La4Al3In (C2/m)

La4Al3In was derived from LaAl (Cmcm) by replacing 25% of the Al by Ga in an ordered pattern, then replacing Ga by In.

Our DFT code relaxed the cell in r2SCAN, with our DFT code's soft PAW datasets, plane waves to 500 eV, Gaussian smearing of 0.1 eV. A copy was also relaxed with the hybrid HSE06 (our DFT code), PBEsol (our DFT code) and the machine-learned potential PET-OMAD-S.

Computing times, on virtual CPUs of a shared AMD EPYC server
Method | k-points | One run
r2SCAN (our DFT code) | 6×6×6 | 1.7 min on 1 CPU
PBEsol (our DFT code) | 6×6×6 | 65 s on 1 CPU
r2SCAN+SOC (our DFT code) | 6×6×6 | 2.7 min on 4 CPUs
OFR2 (VASP) | 6×6×6 | not given
HSE06 (our DFT code) | 5×5×5 | 2 min on 4 CPUs
PET-OMAD-S | n/a | under 1 s on 1 CPU
One run is the wall time to compute the 8-atom cell from scratch, at fixed geometry with those k-points, plus any analysis of its bands, orbitals and charges, which differs between methods.

HSE06 tends to make a metal's bands too wide and its moments too large, so a GGA is often nearer to measurement. The density of states is a broadened average over interpolated bands, and can be 20% or more from the value at the Fermi level itself.

data_La4Al3In
_symmetry_space_group_name_H-M 'C2/m'
_symmetry_Int_Tables_number 12
_cell_length_a 7.895
_cell_length_b 9.482
_cell_length_c 5.868
_cell_angle_alpha 90
_cell_angle_beta 90.41
_cell_angle_gamma 90
loop_
_atom_site_label
_atom_site_fract_x
_atom_site_fract_y
_atom_site_fract_z
In1 0 0 0
Al1 0 0 0.5
Al2 0.6944 0 0.2568
La1 0.3396 0.1778 0.2523

At 0 K, PBEsol finds no imaginary vibration at the zone centre.

Property | r2SCAN | HSE06 | PBEsol | PET-OMAD-S
Formation energy (eV/atom) | −0.509 | −0.526 | −0.436 | −0.459
Volume per atom (Å³) | 27.45 | 27.55 | 26.25 | 26.11
Bulk modulus (GPa) | 54 | 55 | 56 | 54
Density of states at E_F (states/eV per atom) | 0.47 | 0.40 | 0.55 | n/a
Shear modulus (GPa) | 34 | 36 | 34 | 33
Debye temperature from elasticity (K) | 269 | 274 | 265 | 263
Highest phonon at Γ (cm⁻¹) | n/a | 291 | 294 | 292

It has no band gap in r2SCAN, and the states at the Fermi level are mainly La d. It has none in HSE06 either.